Relaxed structures: Mg4ZrNb3N8

In Mg4ZrNb3N8, one Nb atom in 6 was replaced by W or Pb. All runs used one cell of 32 atoms, in which the atoms and the lattice relaxed.

Mg4ZrNb3N8 (R-3m), relaxed in HSE06:
{"group": "R-3m", "cell": {"a": 6.159, "c": 15.412}, "sites": [["Mg", "3a", 0, 0, 0], ["Mg", "9e", 0, 0.5, 0], ["N", "6c", 0, 0, 0.2479], ["N", "18h", 0.0059, 0.503, 0.753], ["Nb", "9d", 0, 0.5, 0.5], ["Zr", "3b", 0, 0, 0.5]]}

Mg4ZrNb3N8 (R-3m), relaxed in HSE12s:
{"group": "R-3m", "cell": {"a": 6.145, "c": 15.363}, "sites": [["Mg", "3a", 0, 0, 0], ["Mg", "9e", 0, 0.5, 0], ["N", "6c", 0, 0, 0.2477], ["N", "18h", 0.0061, 0.503, 0.7531], ["Nb", "9d", 0, 0.5, 0.5], ["Zr", "3b", 0, 0, 0.5]]}

W substituting for Nb in Mg4ZrNb3N8 (R-3m), 1 in 6, relaxed in r2SCAN:
{"group": "C2/m", "cell": {"a": 10.669, "b": 6.161, "c": 10.912, "beta": 109.03}, "sites": [["Mg", "4i", 0.2498, 0, 0.2502], ["Mg", "4i", 0.25, 0.5, 0.2499], ["Mg", "8j", 0.0004, 0.2496, 0.2503], ["N", "4i", 0.1238, 0, 0.8779], ["N", "4i", 0.1259, 0.5, 0.3771], ["N", "4i", 0.129, 0, 0.3785], ["N", "4i", 0.1294, 0.5, 0.8791], ["N", "8j", 0.1243, 0.2429, 0.1214], ["N", "8j", 0.1253, 0.254, 0.6218], ["Nb", "2d", 0, 0.5, 0.5], ["Nb", "4e", 0.25, 0.25, 0], ["Nb", "4f", 0.25, 0.25, 0.5], ["W", "2a", 0, 0, 0], ["Zr", "2b", 0, 0.5, 0], ["Zr", "2c", 0, 0, 0.5]]}

W substituting for Nb in Mg4ZrNb3N8 (R-3m), 1 in 6, relaxed in PBEsol:
{"group": "C2/m", "cell": {"a": 10.612, "b": 6.129, "c": 10.887, "beta": 108.97}, "sites": [["Mg", "4i", 0.25, 0, 0.7499], ["Mg", "4i", 0.25, 0.5, 0.7504], ["Mg", "8j", 0.0003, 0.2502, 0.7505], ["N", "4i", 0.1238, 0.5, 0.3784], ["N", "4i", 0.1261, 0, 0.8777], ["N", "4i", 0.1292, 0.5, 0.8784], ["N", "4i", 0.1295, 0, 0.3789], ["N", "8j", 0.1241, 0.2578, 0.6214], ["N", "8j", 0.1254, 0.2457, 0.1218], ["Nb", "2a", 0, 0, 0], ["Nb", "4e", 0.25, 0.25, 0], ["Nb", "4f", 0.25, 0.25, 0.5], ["W", "2d", 0, 0.5, 0.5], ["Zr", "2b", 0, 0.5, 0], ["Zr", "2c", 0, 0, 0.5]]}

W substituting for Nb in Mg4ZrNb3N8 (R-3m), 1 in 6, relaxed in HSE06:
{"group": "C2/m", "cell": {"a": 10.614, "b": 6.135, "c": 10.888, "beta": 109.0}, "sites": [["Mg", "4i", 0.2497, 0, 0.2502], ["Mg", "4i", 0.2498, 0.5, 0.2498], ["Mg", "8j", 0.0003, 0.2495, 0.2503], ["N", "4i", 0.1245, 0, 0.8779], ["N", "4i", 0.126, 0.5, 0.3775], ["N", "4i", 0.1294, 0, 0.3794], ["N", "4i", 0.1302, 0.5, 0.8802], ["N", "8j", 0.124, 0.2432, 0.1209], ["N", "8j", 0.1251, 0.2542, 0.6209], ["Nb", "2d", 0, 0.5, 0.5], ["Nb", "4e", 0.25, 0.25, 0], ["Nb", "4f", 0.25, 0.25, 0.5], ["W", "2a", 0, 0, 0], ["Zr", "2b", 0, 0.5, 0], ["Zr", "2c", 0, 0, 0.5]]}

W substituting for Nb in Mg4ZrNb3N8 (R-3m), 1 in 6, relaxed in HSE12s:
{"group": "C2/m", "cell": {"a": 10.59, "b": 6.121, "c": 10.854, "beta": 109.03}, "sites": [["Mg", "4i", 0.2496, 0.5, 0.7502], ["Mg", "4i", 0.2498, 0, 0.7498], ["Mg", "8j", 0.0003, 0.2506, 0.7502], ["N", "4i", 0.1247, 0.5, 0.3779], ["N", "4i", 0.1261, 0, 0.8777], ["N", "4i", 0.1295, 0.5, 0.8795], ["N", "4i", 0.1303, 0, 0.3804], ["N", "8j", 0.1241, 0.2567, 0.6208], ["N", "8j", 0.1251, 0.2457, 0.1208], ["Nb", "2a", 0, 0, 0], ["Nb", "4e", 0.25, 0.25, 0], ["Nb", "4f", 0.25, 0.25, 0.5], ["W", "2d", 0, 0.5, 0.5], ["Zr", "2b", 0, 0.5, 0], ["Zr", "2c", 0, 0, 0.5]]}

Pb substituting for Nb in Mg4ZrNb3N8 (R-3m), 1 in 6, relaxed in r2SCAN:
{"group": "C2/m", "cell": {"a": 10.94, "b": 6.258, "c": 10.894, "beta": 109.27}, "sites": [["Mg", "4i", 0.2478, 0, 0.7468], ["Mg", "4i", 0.2479, 0.5, 0.75], ["Mg", "8j", 0.0013, 0.2514, 0.2512], ["N", "4i", 0.1262, 0.5, 0.3791], ["N", "4i", 0.1275, 0.5, 0.8808], ["N", "4i", 0.1293, 0, 0.3781], ["N", "4i", 0.1327, 0, 0.8767], ["N", "8j", 0.1237, 0.2548, 0.6192], ["N", "8j", 0.1353, 0.2605, 0.1237], ["Nb", "2d", 0, 0.5, 0.5], ["Nb", "4e", 0.25, 0.25, 0], ["Nb", "4f", 0.25, 0.25, 0.5], ["Pb", "2a", 0, 0, 0], ["Zr", "2b", 0, 0.5, 0], ["Zr", "2c", 0, 0, 0.5]]}

Pb substituting for Nb in Mg4ZrNb3N8 (R-3m), 1 in 6, relaxed in PBEsol:
{"group": "C2/m", "cell": {"a": 10.884, "b": 6.228, "c": 10.864, "beta": 109.23}, "sites": [["Mg", "4i", 0.2477, 0, 0.746], ["Mg", "4i", 0.248, 0.5, 0.75], ["Mg", "8j", 0.0012, 0.2515, 0.2511], ["N", "4i", 0.1264, 0.5, 0.3798], ["N", "4i", 0.1283, 0.5, 0.8812], ["N", "4i", 0.1295, 0, 0.3783], ["N", "4i", 0.1335, 0, 0.877], ["N", "8j", 0.1238, 0.2551, 0.6192], ["N", "8j", 0.135, 0.2607, 0.1241], ["Nb", "2d", 0, 0.5, 0.5], ["Nb", "4e", 0.25, 0.25, 0], ["Nb", "4f", 0.25, 0.25, 0.5], ["Pb", "2a", 0, 0, 0], ["Zr", "2b", 0, 0.5, 0], ["Zr", "2c", 0, 0, 0.5]]}

Pb substituting for Nb in Mg4ZrNb3N8 (R-3m), 1 in 6, relaxed in HSE06:
{"group": "C2/m", "cell": {"a": 10.881, "b": 6.22, "c": 10.867, "beta": 109.11}, "sites": [["Mg", "4i", 0.2474, 0.5, 0.7497], ["Mg", "4i", 0.2475, 0, 0.7462], ["Mg", "8j", 0.0012, 0.2515, 0.2517], ["N", "4i", 0.1261, 0.5, 0.3789], ["N", "4i", 0.1268, 0.5, 0.8812], ["N", "4i", 0.1297, 0, 0.3788], ["N", "4i", 0.131, 0, 0.8766], ["N", "8j", 0.1236, 0.2546, 0.6188], ["N", "8j", 0.1349, 0.2592, 0.122], ["Nb", "2d", 0, 0.5, 0.5], ["Nb", "4e", 0.25, 0.25, 0], ["Nb", "4f", 0.25, 0.25, 0.5], ["Pb", "2a", 0, 0, 0], ["Zr", "2b", 0, 0.5, 0], ["Zr", "2c", 0, 0, 0.5]]}

Pb substituting for Nb in Mg4ZrNb3N8 (R-3m), 1 in 6, relaxed in HSE12s:
{"group": "C2/m", "cell": {"a": 10.843, "b": 6.2, "c": 10.838, "beta": 109.1}, "sites": [["Mg", "4i", 0.2474, 0.5, 0.7494], ["Mg", "4i", 0.2476, 0, 0.746], ["Mg", "8j", 0.0011, 0.2515, 0.2519], ["N", "4i", 0.126, 0.5, 0.3788], ["N", "4i", 0.1269, 0.5, 0.8812], ["N", "4i", 0.1296, 0, 0.3789], ["N", "4i", 0.1304, 0, 0.8765], ["N", "8j", 0.1237, 0.2548, 0.6188], ["N", "8j", 0.1342, 0.258, 0.1216], ["Nb", "2d", 0, 0.5, 0.5], ["Nb", "4e", 0.25, 0.25, 0], ["Nb", "4f", 0.25, 0.25, 0.5], ["Pb", "2a", 0, 0, 0], ["Zr", "2b", 0, 0.5, 0], ["Zr", "2c", 0, 0, 0.5]]}
